Relaxed structures from a DFT study of Mo on In's site in In2O3 (Ia-3)

They can include metastable forms and reference structures, such as a clean host or a free molecule. Learned potentials proposed many of the starting structures, and made any amorphous part.

A periodic cell (In31MoO48, charge +3), relaxed in r2SCAN:
80
Lattice="0 0 -10.1568 0 10.1568 0 10.1568 0 0" pbc="T T T"
Mo 0.003 0.01 -10.154
In 2.567 2.915 -10.111
O 8.848 8.931 -9.409
O 3.692 1.358 -9.201
O 6.515 3.755 -9.182
O 1.402 6.51 -9.184
O 9.409 1.313 -8.938
O 6.511 0.976 -8.757
O 0.957 3.692 -8.8
O 8.8 6.116 -8.765
O 6.038 6.535 -8.833
O 4.033 8.761 -8.805
O 1.219 9.409 -8.846
O 3.737 4.134 -8.716
In 5.091 2.574 -7.946
In 10.151 7.575 -7.938
In 2.912 0.047 -7.593
In 7.931 -0.001 -7.578
In 2.21 5.093 -7.585
In 7.27 5.11 -7.613
In 5.044 7.61 -7.274
In 0.046 2.568 -7.243
O 1.357 0.959 -6.466
O 8.83 4.119 -6.535
O 3.73 6.059 -6.489
O 9.177 8.751 -6.513
O 6.399 9.179 -6.52
O 4.132 1.442 -6.421
O 6.058 3.67 -6.428
O 0.974 6.517 -6.406
O 8.761 1.355 -6.124
O 6.485 6.424 -6.062
O 1.441 3.739 -6.024
O 3.622 8.831 -6.042
In 5.077 -0.001 -5.08
In 2.573 2.212 -5.065
In 7.608 2.885 -5.113
In 5.077 5.078 -5.081
In 10.155 5.081 -5.081
In 2.545 7.27 -5.05
In 7.581 7.943 -5.095
In 10.155 10.155 -5.083
O 6.533 1.326 -4.121
O 3.669 3.731 -4.099
O 8.713 6.42 -4.134
O 1.392 8.8 -4.047
O 9.179 3.64 -3.758
O 6.424 4.097 -3.672
O 4.096 6.486 -3.735
O 6.023 8.713 -3.741
O 8.798 9.199 -3.694
O 3.752 0.975 -3.642
O 0.974 1.4 -3.645
O 1.325 6.038 -3.624
In 5.108 2.546 -2.888
In 10.11 7.592 -2.913
In 7.942 5.065 -2.577
In 2.221 10.146 -2.587
In 7.241 10.108 -2.569
In 2.884 5.046 -2.549
In 0.001 2.582 -2.228
In 5.064 7.582 -2.215
O 6.117 1.394 -1.359
O 1.355 4.035 -1.397
O 6.418 6.024 -1.444
O 9.198 6.463 -1.36
O 3.65 9.18 -1.408
O 8.934 0.744 -1.313
O 4.118 3.623 -1.327
O 0.76 8.847 -1.229
O 8.752 3.644 -0.98
O 3.638 6.401 -0.98
O 6.465 8.799 -0.96
O 1.31 1.223 -0.742
In 7.57 2.225 -0.007
In 5.077 5.08 -0.002
In 10.155 5.076 -0.002
In 7.591 7.244 -0.049
In 2.577 7.934 -0.006
In 5.076 10.155 -0.003

A periodic cell (In31MoO48, charge +1, atomic moments summing to 1.9 μB), relaxed in r2SCAN:
80
Lattice="0 0 -10.1568 0 10.1568 0 10.1568 0 0" pbc="T T T"
In 7.605 2.203 -10.14
In 2.534 2.882 -10.135
O 8.789 8.9 -9.302
O 3.671 1.349 -9.199
O 6.508 3.75 -9.182
O 1.42 6.454 -9.186
O 9.262 1.36 -8.867
O 0.956 3.672 -8.809
O 6.047 6.526 -8.828
O 4.065 8.742 -8.813
O 1.289 9.304 -8.827
O 6.438 0.976 -8.734
O 3.731 4.118 -8.729
O 8.809 6.095 -8.745
In 5.08 2.557 -7.954
In 0.01 7.617 -7.97
In 2.885 0.023 -7.62
In 7.955 0.003 -7.61
In 2.198 5.083 -7.606
In 7.274 5.098 -7.618
In 0.012 2.535 -7.277
In 5.061 7.617 -7.278
O 1.347 0.96 -6.485
O 8.821 4.113 -6.523
O 3.734 6.051 -6.501
O 9.187 8.735 -6.464
O 6.412 9.184 -6.514
O 4.114 1.432 -6.422
O 6.051 3.663 -6.422
O 0.97 6.514 -6.419
O 8.741 1.349 -6.077
O 6.495 6.422 -6.054
O 3.634 8.824 -6.051
O 1.426 3.733 -6.043
In -0.001 -0.001 -5.081
In 5.077 0 -5.081
In 2.547 2.201 -5.072
In 7.614 2.884 -5.095
In 5.077 5.078 -5.081
In 10.155 5.079 -5.081
In 2.54 7.272 -5.068
In 7.606 7.955 -5.09
O 6.52 1.333 -4.111
O 3.659 3.733 -4.108
O 8.729 6.423 -4.119
O 1.414 8.807 -4.085
O 0.966 1.421 -3.696
O 9.184 3.643 -3.743
O 6.42 4.105 -3.661
O 4.103 6.494 -3.739
O 6.04 8.724 -3.74
O 8.808 9.196 -3.676
O 3.742 0.972 -3.648
O 1.333 6.044 -3.638
In 5.093 2.54 -2.884
In 10.143 7.621 -2.885
In 7.956 5.074 -2.556
In 2.2 10.153 -2.552
In 2.88 5.057 -2.544
In 7.27 10.133 -2.542
In 10.143 2.539 -2.191
In 5.075 7.599 -2.208
O 1.345 4.06 -1.416
O 6.423 6.038 -1.432
O 9.199 6.484 -1.352
O 3.717 9.18 -1.429
O 8.864 0.854 -1.335
O 6.089 1.414 -1.349
O 4.107 3.63 -1.333
O 0.895 8.796 -1.296
O 8.734 3.703 -0.976
O 3.647 6.405 -0.98
O 6.484 8.807 -0.963
O 1.365 1.254 -0.857
Mo 0 0.001 -0.002
In 5.077 0 -0.003
In 5.077 5.078 -0.003
In 10.155 5.078 -0.003
In 7.62 7.275 -0.026
In 2.549 7.953 -0.022

A periodic cell (In31MoO48, atomic moments summing to 2.7 μB), relaxed in r2SCAN:
80
Lattice="0 0 -10.1568 0 10.1568 0 10.1568 0 0" pbc="T T T"
In 7.62 2.188 -10.15
O 3.659 1.346 -9.199
O 6.507 3.744 -9.189
O 1.427 6.431 -9.185
O 8.762 8.851 -9.238
O 9.204 1.407 -8.829
O 0.963 3.666 -8.817
O 6.048 6.518 -8.825
O 4.088 8.736 -8.816
O 1.315 9.227 -8.777
O 6.421 0.972 -8.729
O 3.734 4.108 -8.732
O 8.81 6.069 -8.737
In 5.079 2.544 -7.962
In 0.006 7.616 -7.963
In 2.87 0.005 -7.635
In 2.199 5.081 -7.615
In 7.276 5.087 -7.62
In 7.967 10.155 -7.623
In 0.002 2.53 -7.288
In 5.07 7.62 -7.281
O 1.343 0.961 -6.499
O 8.819 4.11 -6.518
O 3.74 6.049 -6.506
O 6.414 9.188 -6.51
O 4.108 1.426 -6.427
O 6.046 3.653 -6.419
O 0.973 6.502 -6.414
O 9.182 8.73 -6.434
O 8.734 1.343 -6.06
O 1.426 3.732 -6.051
O 6.501 6.417 -6.052
O 3.643 8.823 -6.053
In 5.077 0 -5.08
In 10.156 0 -5.08
In 2.543 2.196 -5.078
In 7.615 2.878 -5.088
In 0 5.077 -5.08
In 5.077 5.078 -5.08
In 2.539 7.277 -5.074
In 7.611 7.959 -5.086
O 6.511 1.333 -4.108
O 3.652 3.739 -4.109
O 8.728 6.423 -4.113
O 1.421 8.813 -4.102
O 3.739 0.969 -3.652
O 0.973 1.427 -3.727
O 9.181 3.653 -3.747
O 6.414 4.106 -3.655
O 4.108 6.504 -3.743
O 6.047 8.729 -3.736
O 8.811 9.195 -3.664
O 1.336 6.046 -3.642
In 5.084 2.535 -2.88
In 10.152 7.626 -2.875
In 2.188 0.001 -2.539
In 2.88 5.07 -2.541
In 7.955 5.075 -2.548
In 7.284 10.15 -2.528
In 10.148 2.541 -2.197
In 5.075 7.612 -2.2
O 8.838 0.929 -1.386
O 1.344 4.087 -1.424
O 6.42 6.048 -1.43
O 3.734 9.184 -1.432
O 6.066 1.419 -1.346
O 4.108 3.639 -1.336
O 9.191 6.49 -1.346
O 0.949 8.75 -1.334
O 8.727 3.726 -0.976
O 3.648 6.413 -0.972
O 6.495 8.81 -0.963
O 1.392 1.305 -0.924
In 5.078 -0.001 -0.002
Mo 10.155 0 -0.003
In 2.525 2.871 0.001
In -0.001 5.079 -0.003
In 5.078 5.079 -0.001
In 7.63 7.285 -0.007
In 2.533 7.968 -0.013

A periodic cell (In31MoO48, atomic moments summing to 1.1 μB), relaxed in r2SCAN:
80
Lattice="0 0 -10.1568 0 10.1568 0 10.1568 0 0" pbc="T T T"
In 7.603 2.203 -10.148
In 2.53 2.885 -10.136
O 8.794 8.917 -9.343
O 3.665 1.352 -9.205
O 6.507 3.754 -9.19
O 1.42 6.45 -9.187
O 9.259 1.375 -8.875
O 0.953 3.677 -8.815
O 8.808 6.111 -8.751
O 6.046 6.531 -8.838
O 4.067 8.745 -8.82
O 1.293 9.291 -8.835
O 6.43 0.979 -8.737
O 3.731 4.121 -8.732
In 5.077 2.558 -7.958
In 0.018 7.616 -7.97
In 2.879 0.024 -7.629
In 7.95 0.011 -7.62
In 2.198 5.084 -7.608
In 7.273 5.103 -7.627
In 0.009 2.538 -7.284
In 5.059 7.621 -7.287
O 1.341 0.962 -6.49
O 8.819 4.115 -6.536
O 3.733 6.056 -6.506
O 9.182 8.739 -6.482
O 6.41 9.188 -6.52
O 4.108 1.436 -6.426
O 6.049 3.666 -6.43
O 0.97 6.515 -6.418
O 8.738 1.35 -6.082
O 6.491 6.424 -6.063
O 3.629 8.828 -6.058
O 1.423 3.736 -6.046
In 5.072 0.003 -5.088
In 10.151 0.002 -5.087
In 2.544 2.204 -5.075
In 7.607 2.885 -5.104
In 5.072 5.08 -5.088
In 10.151 5.081 -5.088
In 2.539 7.276 -5.071
In 7.601 7.957 -5.099
O 6.517 1.334 -4.115
O 3.655 3.736 -4.112
O 8.723 6.426 -4.127
O 1.408 8.81 -4.091
O 9.176 3.647 -3.757
O 3.736 0.973 -3.654
O 0.964 1.421 -3.69
O 6.413 4.106 -3.668
O 4.098 6.495 -3.745
O 6.038 8.726 -3.748
O 8.804 9.2 -3.683
O 1.326 6.046 -3.638
In 5.087 2.541 -2.887
In 10.137 7.624 -2.888
In 7.948 5.078 -2.565
In 2.197 10.149 -2.555
In 2.873 5.057 -2.549
In 7.268 10.138 -2.545
In 10.126 2.544 -2.204
In 5.069 7.603 -2.216
O 6.081 1.417 -1.355
O 1.338 4.048 -1.423
O 6.415 6.042 -1.442
O 9.194 6.485 -1.358
O 3.718 9.182 -1.438
O 8.855 0.871 -1.338
O 4.1 3.63 -1.335
O 0.889 8.787 -1.297
O 8.726 3.713 -0.986
O 3.639 6.406 -0.985
O 6.483 8.81 -0.969
O 1.355 1.241 -0.825
In 5.074 0.002 -0.009
Mo 10.153 0.004 -0.007
In 5.073 5.081 -0.009
In 10.151 5.081 -0.009
In 7.616 7.277 -0.037
In 2.545 7.957 -0.026

A periodic cell (In31MoO48, charge +2, atomic moments summing to 0.9 μB), relaxed in r2SCAN:
80
Lattice="0 0 -10.1568 0 10.1568 0 10.1568 0 0" pbc="T T T"
In 7.591 2.212 -10.154
In 2.549 2.894 -10.125
O 8.822 8.913 -9.341
O 3.681 1.351 -9.201
O 6.513 3.75 -9.183
O 1.413 6.479 -9.185
O 9.342 1.333 -8.918
O 0.957 3.681 -8.807
O 8.805 6.106 -8.753
O 6.042 6.531 -8.83
O 4.045 8.75 -8.81
O 1.239 9.345 -8.826
O 6.478 0.974 -8.745
O 3.735 4.123 -8.724
In 5.086 2.563 -7.951
In 0.003 7.594 -7.949
In 2.893 0.033 -7.61
In 2.206 5.087 -7.597
In 7.271 5.104 -7.615
In 7.943 10.148 -7.597
In 0.032 2.55 -7.265
In 5.05 7.613 -7.276
O 1.35 0.959 -6.478
O 8.826 4.113 -6.533
O 3.732 6.055 -6.494
O 9.181 8.741 -6.48
O 6.404 9.18 -6.517
O 4.122 1.434 -6.423
O 6.054 3.665 -6.426
O 0.974 6.515 -6.41
O 8.749 1.349 -6.112
O 6.49 6.423 -6.058
O 1.433 3.736 -6.035
O 3.625 8.828 -6.046
In 5.077 0 -5.081
In 10.155 -0.001 -5.082
In 2.561 2.208 -5.072
In 7.612 2.883 -5.107
In 5.077 5.078 -5.081
In 10.155 5.079 -5.081
In 2.542 7.273 -5.055
In 7.592 7.949 -5.089
O 6.529 1.328 -4.115
O 3.664 3.733 -4.104
O 8.721 6.422 -4.125
O 1.404 8.806 -4.054
O 9.179 3.642 -3.753
O 0.973 1.414 -3.68
O 6.422 4.101 -3.668
O 4.101 6.491 -3.736
O 6.032 8.722 -3.738
O 8.804 9.199 -3.684
O 3.748 0.976 -3.644
O 1.327 6.043 -3.629
In 5.103 2.544 -2.886
In 10.123 7.608 -2.894
In 2.209 0.003 -2.566
In 7.948 5.07 -2.565
In 7.263 10.123 -2.551
In 2.883 5.052 -2.547
In 10.149 2.563 -2.216
In 5.069 7.594 -2.21
O 6.107 1.406 -1.353
O 1.349 4.047 -1.409
O 6.42 6.033 -1.437
O 9.198 6.473 -1.354
O 3.68 9.182 -1.418
O 8.915 0.814 -1.335
O 4.112 3.626 -1.331
O 0.819 8.822 -1.247
O 8.741 3.677 -0.977
O 3.641 6.405 -0.979
O 6.475 8.805 -0.96
O 1.334 1.24 -0.814
Mo 0.001 0.004 0
In 5.077 -0.001 -0.003
In 5.077 5.079 -0.003
In 10.155 5.077 -0.002
In 7.608 7.264 -0.036
In 2.56 7.945 -0.012

A periodic cell (In31MoO48, charge +3), relaxed in r2SCAN:
80
Lattice="0 0 -10.1568 0 10.1568 0 10.1568 0 0" pbc="T T T"
O 6.503 3.724 -9.169
O 1.42 6.508 -9.157
O 8.805 8.808 -9.176
O 3.432 1.148 -8.961
O 6.036 6.5 -8.857
O 9.181 1.411 -8.829
O 0.963 3.699 -8.823
O 4.029 8.798 -8.751
O 6.363 0.968 -8.725
O 3.733 4.012 -8.725
O 8.801 6.031 -8.741
O 1.462 9.328 -8.589
In 5.122 2.562 -7.91
In 10.092 7.551 -7.914
Mo 2.821 0 -7.619
In 7.961 -0.001 -7.62
In 2.21 5.078 -7.62
In 7.27 5.077 -7.62
In 10.093 2.604 -7.325
In 5.122 7.594 -7.331
O 1.463 0.832 -6.65
O 4.031 1.356 -6.491
O 8.801 4.124 -6.499
O 3.733 6.144 -6.515
O 6.362 9.188 -6.515
O 6.035 3.654 -6.382
O 0.962 6.456 -6.417
O 9.18 8.744 -6.41
O 3.429 9.007 -6.281
O 8.805 1.347 -6.064
O 1.421 3.648 -6.082
O 6.503 6.431 -6.071
In 5.134 0.05 -5.076
In 7.643 2.896 -5.065
In 5.103 5.119 -5.056
In 10.153 5.054 -5.065
In 2.491 7.239 -5.071
In 7.611 7.941 -5.06
In 2.57 2.24 -5.024
In 10.116 10.139 -5.026
O 6.534 1.357 -4.112
O 3.681 3.767 -4.106
O 8.738 6.414 -4.113
O 1.454 8.818 -4.122
O 0.997 1.407 -3.779
O 4.09 6.546 -3.761
O 6.024 8.746 -3.759
O 3.764 0.965 -3.694
O 9.204 3.642 -3.741
O 1.332 6.034 -3.65
O 6.43 4.12 -3.65
O 8.812 9.164 -3.629
In 5.109 2.56 -2.875
In 0.005 7.604 -2.873
In 2.231 -0.001 -2.542
In 2.879 5.078 -2.542
In 7.975 5.078 -2.542
In 7.273 10.156 -2.541
In 0.005 2.55 -2.211
In 5.109 7.596 -2.207
O 8.812 0.991 -1.453
O 1.332 4.121 -1.433
O 6.43 6.036 -1.434
O 3.763 9.191 -1.39
O 6.024 1.408 -1.323
O 4.089 3.61 -1.323
O 9.204 6.514 -1.341
O 0.996 8.747 -1.304
O 1.454 1.337 -0.961
O 8.739 3.742 -0.971
O 3.681 6.388 -0.977
O 6.533 8.798 -0.969
In 10.115 0.015 -0.057
In 2.569 7.914 -0.06
In 7.612 2.214 -0.023
In 2.491 2.916 -0.013
In 5.104 5.036 -0.027
In 10.153 5.101 -0.018
In 7.642 7.259 -0.017
In 5.134 10.105 -0.007

A periodic cell (In31MoO48, charge +1), relaxed in r2SCAN:
80
Lattice="0 0 -10.1568 0 10.1568 0 10.1568 0 0" pbc="T T T"
O 6.508 3.723 -9.177
O 1.426 6.473 -9.167
O 8.8 8.802 -9.187
O 3.445 1.147 -9.003
O 6.039 6.496 -8.859
O 9.189 1.409 -8.831
O 0.969 3.675 -8.824
O 4.066 8.813 -8.756
O 6.378 0.966 -8.734
O 3.743 4.012 -8.727
O 8.808 6.033 -8.742
O 1.437 9.313 -8.614
In 5.123 2.543 -7.915
In 10.121 7.567 -7.935
In 2.213 5.072 -7.624
In 7.28 5.069 -7.624
Mo 2.842 10.147 -7.63
In 7.964 10.15 -7.626
In 10.136 2.562 -7.308
In 5.12 7.6 -7.332
O 1.454 0.878 -6.581
O 4.036 1.363 -6.488
O 8.815 4.105 -6.51
O 3.741 6.13 -6.521
O 6.374 9.178 -6.521
O 6.042 3.649 -6.39
O 0.967 6.465 -6.422
O 9.183 8.728 -6.422
O 3.433 8.978 -6.274
O 8.797 1.335 -6.063
O 1.43 3.68 -6.074
O 6.509 6.421 -6.075
In 5.124 0.038 -5.089
In 7.645 2.882 -5.075
In 0 5.056 -5.076
In 5.101 5.107 -5.067
In 2.502 7.249 -5.085
In 7.619 7.941 -5.072
In 10.152 10.133 -5.062
In 2.558 2.214 -5.05
O 6.533 1.347 -4.117
O 3.676 3.753 -4.116
O 8.739 6.409 -4.117
O 1.459 8.81 -4.117
O 0.991 1.405 -3.768
O 4.092 6.534 -3.766
O 6.032 8.735 -3.765
O 3.764 0.962 -3.688
O 9.204 3.641 -3.747
O 6.43 4.111 -3.656
O 1.336 6.032 -3.656
O 8.826 9.167 -3.648
In 5.104 2.549 -2.884
In 0.009 7.604 -2.877
In 7.285 10.151 -2.551
In 2.879 5.071 -2.547
In 7.974 5.072 -2.547
In 2.231 10.15 -2.545
In 0.009 2.541 -2.215
In 5.106 7.594 -2.212
O 8.821 0.981 -1.449
O 1.337 4.11 -1.434
O 6.429 6.031 -1.44
O 3.767 9.18 -1.41
O 6.035 1.41 -1.333
O 4.092 3.606 -1.327
O 9.203 6.504 -1.346
O 0.995 8.738 -1.314
O 1.456 1.33 -0.968
O 8.741 3.738 -0.976
O 3.678 6.387 -0.978
O 6.538 8.798 -0.979
In 10.137 0.006 -0.043
In 7.621 2.206 -0.02
In 2.502 2.894 -0.006
In 5.101 5.036 -0.027
In 0 5.087 -0.015
In 7.641 7.258 -0.019
In 2.569 7.925 -0.04
In 5.128 10.113 -0.017

A periodic cell (In31MoO48, charge +2, atomic moments summing to 0.9 μB), relaxed in r2SCAN:
80
Lattice="0 0 -10.1568 0 10.1568 0 10.1568 0 0" pbc="T T T"
O 6.5 3.724 -9.172
O 1.421 6.465 -9.171
O 8.786 8.81 -9.184
O 3.431 1.173 -8.994
O 9.186 1.414 -8.82
O 0.961 3.679 -8.817
O 6.039 6.495 -8.85
O 4.075 8.789 -8.771
O 6.376 0.97 -8.727
O 3.736 4.024 -8.722
O 8.806 6.041 -8.737
O 1.455 9.266 -8.657
In 5.114 2.549 -7.912
In 10.127 7.582 -7.941
Mo 2.839 -0.001 -7.62
In 7.963 -0.001 -7.62
In 2.204 5.078 -7.62
In 7.275 5.078 -7.62
In 10.13 2.572 -7.297
In 5.112 7.607 -7.328
O 1.456 0.894 -6.577
O 4.077 1.368 -6.47
O 8.807 4.114 -6.503
O 3.736 6.131 -6.517
O 6.375 9.186 -6.513
O 6.04 3.66 -6.389
O 0.961 6.476 -6.422
O 9.185 8.741 -6.42
O 3.43 8.98 -6.25
O 8.785 1.344 -6.056
O 1.423 3.693 -6.067
O 6.5 6.432 -6.067
In 5.12 0.044 -5.085
In 2.562 2.219 -5.056
In 7.638 2.894 -5.068
In 5.093 5.112 -5.063
In 10.151 5.065 -5.072
In 2.496 7.255 -5.083
In 7.616 7.95 -5.07
In 10.145 10.146 -5.055
O 6.528 1.355 -4.108
O 3.67 3.757 -4.109
O 8.733 6.417 -4.114
O 1.448 8.816 -4.114
O 0.988 1.413 -3.764
O 4.087 6.542 -3.761
O 6.024 8.744 -3.761
O 3.759 0.963 -3.682
O 9.198 3.648 -3.74
O 1.332 6.04 -3.654
O 6.423 4.118 -3.649
O 8.816 9.176 -3.646
In 5.097 2.552 -2.878
In 0.002 7.611 -2.875
In 2.221 0 -2.542
In 7.276 -0.001 -2.542
In 2.873 5.077 -2.542
In 7.97 5.078 -2.542
In 0.002 2.544 -2.209
In 5.097 7.603 -2.205
O 8.815 0.979 -1.437
O 1.331 4.114 -1.429
O 6.423 6.037 -1.434
O 3.758 9.191 -1.403
O 6.024 1.41 -1.322
O 4.087 3.613 -1.322
O 9.198 6.508 -1.344
O 0.987 8.742 -1.317
O 1.447 1.338 -0.967
O 8.734 3.738 -0.971
O 3.671 6.396 -0.975
O 6.527 8.802 -0.974
In 10.143 0.01 -0.029
In 7.616 2.206 -0.013
In 2.496 2.899 0
In 5.093 5.043 -0.02
In 10.151 5.09 -0.011
In 7.636 7.261 -0.015
In 2.562 7.934 -0.031
In 5.118 10.114 0.001

A periodic cell (In31MoO48, charge +1, atomic moments summing to 1.8 μB), relaxed in r2SCAN:
80
Lattice="0 0 -10.1568 0 10.1568 0 10.1568 0 0" pbc="T T T"
In 5.1 10.141 -10.152
In 2.534 2.874 -10.138
O 6.507 3.73 -9.175
O 1.43 6.445 -9.175
O 8.778 8.813 -9.185
O 3.567 1.228 -9.061
O 9.198 1.421 -8.815
O 0.974 3.666 -8.811
O 6.044 6.507 -8.833
O 4.076 8.784 -8.776
O 6.413 0.969 -8.727
O 3.743 4.062 -8.721
O 8.817 6.044 -8.73
O 1.415 9.24 -8.67
In 0.001 7.605 -7.952
In 5.097 2.531 -7.933
In 2.211 5.075 -7.614
In 7.279 5.074 -7.615
Mo 2.859 10.148 -7.621
In 7.972 10.154 -7.616
In 0.008 2.54 -7.277
In 5.098 7.618 -7.3
O 1.409 0.921 -6.544
O 4.085 1.364 -6.458
O 8.819 4.104 -6.502
O 3.744 6.09 -6.508
O 6.413 9.181 -6.505
O 6.045 3.644 -6.4
O 0.975 6.488 -6.418
O 9.195 8.728 -6.417
O 3.569 8.921 -6.171
O 1.433 3.713 -6.053
O 6.508 6.42 -6.056
O 8.771 1.336 -6.048
In 5.103 0.01 -5.08
In 2.559 2.195 -5.073
In 7.636 2.88 -5.072
In 0.007 5.068 -5.072
In 5.091 5.09 -5.07
In 2.535 7.277 -5.091
In 7.628 7.951 -5.072
In 0.015 10.146 -5.073
O 6.523 1.34 -4.108
O 3.669 3.743 -4.108
O 8.74 6.413 -4.107
O 1.453 8.811 -4.105
O 4.106 6.526 -3.754
O 3.758 0.965 -3.664
O 0.99 1.414 -3.749
O 9.201 3.646 -3.736
O 1.349 6.044 -3.654
O 6.048 8.732 -3.746
O 6.427 4.11 -3.648
O 8.832 9.18 -3.648
In 5.095 2.542 -2.877
In 0.014 7.612 -2.874
In 2.886 5.072 -2.539
In 7.972 5.075 -2.538
In 2.222 10.155 -2.536
In 7.29 10.153 -2.538
In 0.015 2.537 -2.201
In 5.097 7.606 -2.2
O 8.831 0.972 -1.427
O 1.348 4.106 -1.418
O 6.428 6.04 -1.426
O 3.758 9.18 -1.413
O 6.046 1.416 -1.329
O 4.105 3.621 -1.321
O 9.202 6.505 -1.339
O 0.988 8.736 -1.318
O 1.453 1.339 -0.964
O 8.74 3.737 -0.968
O 3.668 6.403 -0.969
O 6.522 8.81 -0.964
In 0.013 0.006 -0.004
In 7.627 2.199 -0.002
In 0.006 5.082 -0.003
In 5.09 5.057 -0.005
In 7.636 7.271 -0.003
In 2.558 7.949 -0.01

A periodic cell (In63MoO96, charge +3), relaxed in r2SCAN:
160
Lattice="-10.1568 -10.1568 0 -10.1568 0 -10.1568 0 -10.1568 -10.1568" pbc="T T T"
O -11.5 -11.51 -19.335
O -14.27 -13.827 -18.976
O -16.583 -16.328 -18.89
In -13.043 -15.239 -17.764
In -12.345 -10.156 -17.774
In -10.221 -7.556 -17.474
In -15.239 -12.697 -17.44
O -8.691 -9.317 -16.811
O -16.573 -14.293 -16.671
O -13.876 -11.13 -16.661
O -16.282 -18.953 -16.647
O -11.1 -11.567 -16.569
O -14.272 -16.674 -16.542
O -18.907 -16.67 -16.229
O -13.81 -13.893 -16.209
O -11.5 -8.803 -16.213
In -15.186 -20.258 -15.224
In -12.673 -17.425 -15.226
In -15.22 -15.214 -15.22
In -17.777 -13.042 -15.239
In -12.7 -12.362 -15.228
In -10.189 -10.172 -15.193
In -7.593 -7.921 -15.186
In -10.156 -5.085 -15.224
O -13.798 -18.957 -14.26
O -16.639 -16.567 -14.26
O -11.573 -13.893 -14.271
O -8.699 -11.488 -14.304
O -13.795 -8.814 -14.267
O -9.169 -8.743 -13.953
O -11.12 -16.662 -13.893
O -16.209 -13.808 -13.893
O -14.261 -11.575 -13.893
O -6.408 -9.192 -13.853
O -11.12 -6.513 -13.899
O -13.883 -16.197 -13.808
O -18.973 -14.272 -13.811
O -8.823 -14.269 -13.802
O -11.494 -11.136 -13.799
In -15.209 -17.756 -13.022
In -10.154 -12.703 -13.032
In -17.435 -15.236 -12.696
In -12.341 -15.235 -12.696
In -13.039 -10.152 -12.699
In -7.945 -10.162 -12.693
In -2.882 -10.162 -12.691
In -12.353 -5.078 -12.695
In -10.153 -17.766 -12.359
In -15.208 -12.716 -12.37
In -10.155 -7.613 -12.361
In -5.078 -12.696 -12.346
O -11.493 -19.334 -11.593
O -8.822 -16.2 -11.59
O -13.882 -14.273 -11.583
O -6.41 -11.126 -11.586
O -11.504 -9.178 -11.592
O -8.816 -6.041 -11.579
O -11.119 -13.809 -11.499
O -9.18 -11.577 -11.513
O -16.564 -11.122 -11.54
O -14.298 -8.744 -11.474
O -4.104 -8.737 -11.498
O -6.053 -6.508 -11.499
O -11.12 -3.644 -11.492
O -19.325 -11.569 -11.439
O -8.735 -8.81 -11.153
O -11.573 -16.577 -11.121
O -16.639 -13.905 -11.131
O -6.5 -13.916 -11.127
O -13.798 -11.514 -11.131
O -3.639 -11.499 -11.124
O -11.582 -6.414 -11.13
In -10.188 -20.298 -10.198
In -7.661 -17.403 -10.173
In -15.218 -15.258 -10.173
In -10.158 -15.218 -10.164
In -12.673 -13.045 -10.166
In -17.749 -12.393 -10.206
In -7.616 -12.357 -10.156
In -15.186 -10.211 -10.168
In -10.163 -10.156 -10.163
In -12.699 -7.951 -10.169
In -2.543 -7.951 -10.164
In -7.621 -7.272 -10.152
In -15.23 -5.096 -10.161
In -10.156 -5.071 -10.166
In -12.696 -2.887 -10.161
In -5.076 -10.155 -10.149
O -8.718 -13.905 -9.18
O -11.596 -11.489 -9.18
O -6.501 -8.806 -9.184
O -13.815 -6.432 -9.172
O -3.651 -6.42 -9.181
O -8.749 -3.643 -9.162
O -16.887 -9.019 -8.954
O -9.193 -16.651 -8.82
O -14.272 -13.796 -8.85
O -6.048 -11.579 -8.821
O -11.16 -8.729 -8.821
O -0.944 -8.747 -8.822
O -9.187 -6.47 -8.816
O -11.497 -14.265 -8.729
O -16.282 -11.517 -8.746
O -8.827 -11.127 -8.738
O -13.974 -9.192 -8.724
O -3.718 -9.184 -8.73
O -6.415 -6.021 -8.72
O -11.51 -4.123 -8.736
O -8.691 -0.838 -8.582
In -10.158 -12.697 -7.952
In -5.081 -7.617 -7.951
In -15.193 -7.597 -7.912
In -10.22 -2.6 -7.918
In -7.954 -15.249 -7.618
Mo -17.503 -10.156 -7.618
In -12.363 -10.156 -7.618
In -7.282 -10.156 -7.618
In -7.952 -5.064 -7.617
In -2.887 -5.072 -7.627
In -10.157 -7.617 -7.283
In -5.037 -2.558 -7.324
O -13.975 -11.121 -6.512
O -8.826 -9.186 -6.497
O -11.497 -6.049 -6.505
O -1.353 -6.034 -6.498
O -6.426 -3.984 -6.503
O -9.187 -13.842 -6.417
O -11.16 -11.585 -6.414
O -6.049 -8.735 -6.415
O -4.113 -6.484 -6.415
O -9.194 -3.662 -6.415
O -6.732 -1.138 -6.282
O -6.503 -11.507 -6.051
O -11.597 -8.825 -6.054
O -8.718 -6.409 -6.055
O -3.659 -3.723 -6.063
In -12.698 -12.362 -5.066
In -10.163 -10.157 -5.072
In -5.076 -10.159 -5.087
In -7.616 -7.956 -5.079
In -2.54 -7.269 -5.074
In -10.159 -5.096 -5.071
In -5.074 -5.06 -5.074
In -7.661 -2.911 -5.063
O -8.735 -11.502 -4.082
O -6.499 -6.398 -4.109
O -1.425 -3.742 -4.104
O -6.063 -3.612 -3.761
O -4.14 -1.411 -3.761
O -9.18 -8.736 -3.722
O -3.742 -6.043 -3.651
O -11.504 -11.134 -3.642
O -6.41 -9.187 -3.649
In -10.155 -12.699 -2.874
In -5.077 -7.617 -2.889
In -7.945 -10.152 -2.543
In -7.272 -5.078 -2.54
O -3.742 -4.112 -1.427
O -6.063 -6.544 -1.317
O -8.699 -8.825 -0.932
